Relaxed structures: Sr2AgZn

One point defect at a time was put into Sr2AgZn: Zn vacancy; Ag vacancy; Ag interstitial. The perfect cell has 32 atoms. Its lattice was held, and the atoms relaxed.

Sr2AgZn (P4/mmm), relaxed in r2SCAN:
{"group": "P4/mmm", "cell": {"a": 3.904, "c": 7.713}, "sites": [["Ag", "1c", 0.5, 0.5, 0], ["Sr", "2g", 0, 0, 0.2527], ["Zn", "1d", 0.5, 0.5, 0.5]]}

Sr2AgZn (P4/mmm), relaxed in PBEsol:
{"group": "P4/mmm", "cell": {"a": 3.846, "c": 7.597}, "sites": [["Ag", "1c", 0.5, 0.5, 0], ["Sr", "2g", 0, 0, 0.2514], ["Zn", "1d", 0.5, 0.5, 0.5]]}

A neutral Zn vacancy in Sr2AgZn (P4/mmm), 32-atom cell, relaxed in r2SCAN:
{"group": "I4/mmm", "cell": {"a": 11.043, "c": 15.425}, "sites": [["Ag", "4d", 0, 0.5, 0.25], ["Ag", "4e", 0, 0, 0.2515], ["Ag", "8f", 0.25, 0.25, 0.25], ["Sr", "16n", 0, 0.2502, 0.3763], ["Sr", "16n", 0, 0.2517, 0.1248], ["Zn", "2b", 0, 0, 0.5], ["Zn", "4c", 0, 0.5, 0], ["Zn", "8h", 0.2499, 0.2499, 0.5]]}

A neutral Zn vacancy in Sr2AgZn (P4/mmm), 32-atom cell, relaxed in PBEsol:
{"group": "I4/mmm", "cell": {"a": 10.879, "c": 15.193}, "sites": [["Ag", "4d", 0, 0.5, 0.25], ["Ag", "4e", 0, 0, 0.2518], ["Ag", "8f", 0.25, 0.25, 0.25], ["Sr", "16n", 0, 0.2504, 0.3756], ["Sr", "16n", 0, 0.2512, 0.1252], ["Zn", "2b", 0, 0, 0.5], ["Zn", "4c", 0, 0.5, 0], ["Zn", "8h", 0.249, 0.249, 0.5]]}

A neutral Ag vacancy in Sr2AgZn (P4/mmm), 32-atom cell, relaxed in r2SCAN:
{"group": "I4/mmm", "cell": {"a": 11.043, "c": 15.425}, "sites": [["Ag", "2b", 0, 0, 0.5], ["Ag", "4c", 0, 0.5, 0], ["Ag", "8h", 0.2495, 0.2495, 0], ["Sr", "16n", 0, 0.2508, 0.3733], ["Sr", "16n", 0, 0.2518, 0.1274], ["Zn", "4d", 0, 0.5, 0.25], ["Zn", "4e", 0, 0, 0.2506], ["Zn", "8f", 0.25, 0.25, 0.25]]}

A neutral Ag vacancy in Sr2AgZn (P4/mmm), 32-atom cell, relaxed in PBEsol:
{"group": "I4/mmm", "cell": {"a": 10.879, "c": 15.193}, "sites": [["Ag", "2b", 0, 0, 0.5], ["Ag", "4c", 0, 0.5, 0], ["Ag", "8h", 0.2499, 0.2499, 0], ["Sr", "16n", 0, 0.2509, 0.374], ["Sr", "16n", 0, 0.2514, 0.1266], ["Zn", "4d", 0, 0.5, 0.25], ["Zn", "4e", 0, 0, 0.2509], ["Zn", "8f", 0.25, 0.25, 0.25]]}

A neutral Ag interstitial in Sr2AgZn (P4/mmm), 32-atom cell, relaxed in r2SCAN:
33
Lattice="7.8084 0 7.7127 0 7.8084 7.7127 -7.8084 0 7.7127" pbc="T T T"
Sr 0.013 0.127 2.023
Zn -2.027 1.895 3.923
Ag 1.952 1.107 4.579
Sr 0.023 3.809 5.644
Ag 1.952 1.846 7.555
Ag -1.917 1.931 7.641
Ag 1.952 5.843 7.731
Ag -1.561 5.868 7.684
Sr -3.45 4.088 9.463
Sr -3.917 0.127 9.736
Sr -0.002 0.062 9.719
Sr 3.906 0.062 9.719
Sr 0.129 3.921 9.682
Sr 3.776 3.921 9.682
Zn -5.856 2.931 10.66
Zn -1.877 1.895 11.635
Zn 1.952 1.953 11.586
Zn -1.921 5.913 11.6
Zn 5.825 5.913 11.6
Zn 1.952 6.056 11.712
Sr -3.927 3.809 13.357
Sr 0.005 3.845 13.435
Sr 3.899 3.845 13.435
Sr -4.014 7.78 13.462
Sr -0.226 7.567 13.738
Sr 4.13 7.567 13.738
Ag -1.987 1.931 15.354
Ag -2.343 5.868 15.397
Ag 1.952 2.281 15.683
Ag 1.952 5.674 15.665
Sr -0.454 4.088 17.175
Zn 1.952 5.584 18.881
Sr 0.11 7.78 21.175

A neutral Ag interstitial in Sr2AgZn (P4/mmm), 32-atom cell, relaxed in PBEsol:
33
Lattice="7.6926 0 7.5967 0 7.6926 7.5967 -7.6926 0 7.5967" pbc="T T T"
Sr 0.022 0.131 1.981
Zn -1.986 1.857 3.881
Ag 1.923 1.097 4.517
Sr 0.036 3.755 5.564
Ag 1.923 1.816 7.454
Ag -1.886 1.902 7.51
Ag -1.515 5.78 7.567
Ag 1.923 5.754 7.622
Sr -3.379 4.024 9.319
Sr 0.128 3.85 9.531
Sr 3.718 3.85 9.531
Sr -3.868 0.131 9.577
Sr -0.007 0.058 9.562
Sr 3.853 0.058 9.562
Zn -5.769 2.899 10.473
Zn 1.923 1.921 11.41
Zn -1.889 5.834 11.428
Zn 5.735 5.834 11.428
Zn -1.861 1.857 11.478
Zn 1.923 5.96 11.525
Sr -3.882 3.755 13.161
Sr 0.002 3.796 13.243
Sr 3.844 3.796 13.243
Sr -3.961 7.675 13.267
Sr -0.214 7.443 13.547
Sr 4.06 7.443 13.547
Ag -1.96 1.902 15.107
Ag -2.331 5.78 15.164
Ag 1.923 2.258 15.417
Ag 1.923 5.562 15.454
Sr -0.467 4.024 16.915
Zn 1.923 5.526 18.589
Sr 0.115 7.675 20.864
